Computed properties of SiP2O6F2 (P-3)

SiP2O6F2 was derived from TiP2O6F2 (P-3) by replacing Ti by Si.

How was it computed?
We optimised the atoms and lattice with plane-wave r2SCAN+D3(BJ) in VASP, keeping the symmetry. We then ran the hybrid HSE06+D3(BJ) (VASP) and r2SCAN (VASP) on the result. For comparison we relaxed it with rev-vdW-DF2 (VASP).

Computing times, on virtual CPUs of a shared AMD EPYC server
Method | k-points | One run
r2SCAN+D3(BJ) (VASP) | 7×7×5 | not given
r2SCAN+D3(BJ) (GPAW) | 7×7×5 | 5.8 min on 8 CPUs
rev-vdW-DF2 (VASP) | 7×7×5 | not given
r2SCAN (VASP) | 7×7×5 | not given
mBEEF (VASP) | 7×7×5 | not given
HSE06+D3(BJ) (VASP) | 4×4×3 | not given
HSE06+BSE (VASP) | 6×6×4 | not given
One run is the wall time to compute the 11-atom cell from scratch, at fixed geometry with those k-points, plus any analysis of its bands, orbitals and charges, which differs between methods. The time of a method with +BSE in its name includes its semilocal bands and screening, but not the run whose gap it borrows.

The formation energy's elemental references include orthorhombic P.

Where are the atoms?
{"space_group": "P-3 (No. 147)", "abc_angstrom": [4.728, 4.728, 6.349], "angles": [90, 90, 120], "sites": [["O", "6g", 0.0674, 0.33, 0.1623], ["F", "2d", 0.3333, 0.6667, 0.4664], ["P", "2d", 0.3333, 0.6667, 0.224], ["Si", "1a", 0, 0, 0]]}

Si has 6 O at 1.76 Å; P has 1 F at 1.54 and 3 O at 1.51 Å.

What does the calculation predict?
Property | r2SCAN+D3(BJ) | HSE06+D3(BJ) | rev-vdW-DF2 | r2SCAN
Band gap (eV) | 7.38 | 8.63 | 6.21 | 7.38
Formation energy (eV/atom) | −2.704 | n/a | −2.547 | n/a
Volume per atom (Å³) | 11.17 | n/a | 11.52 | n/a
Harmonic-mean electron mass (m_e) | 0.544 | n/a | 0.560 | 0.544
Harmonic-mean hole mass (m_e) | n/a | n/a | n/a | 2.62

In r2SCAN+D3(BJ) the gap is indirect; the valence edge is mainly O p; the conduction edge is mainly O s and P s. Excitons were added by the Bethe-Salpeter equation (HSE06+BSE, in VASP), on PBEsol bands moved rigidly to the gap of HSE06+D3(BJ). In tests, such excitons' binding energies lay up to 35% above those of published calculations. The ions are held still. In a polar crystal their screening weakens the real binding, at times severalfold if it is well under 1 eV. The equation's k-mesh and limited bands can put its refractive index 5% off, or 10% near the absorption edge. HSE06's gap is often 1 to 3 eV too narrow in a wide-gap crystal, and about 1 eV in a thin film, which puts the excitons too low by as much, and an index up to 15% too high. In HSE06+BSE, the lowest direct exciton's binding energy is 1.29 eV, the lowest bright exciton's energy is 7.83 eV and the mean refractive index at 589 nm is 1.61. The binding energy counts from the smallest direct gap, and that exciton is dark or weak.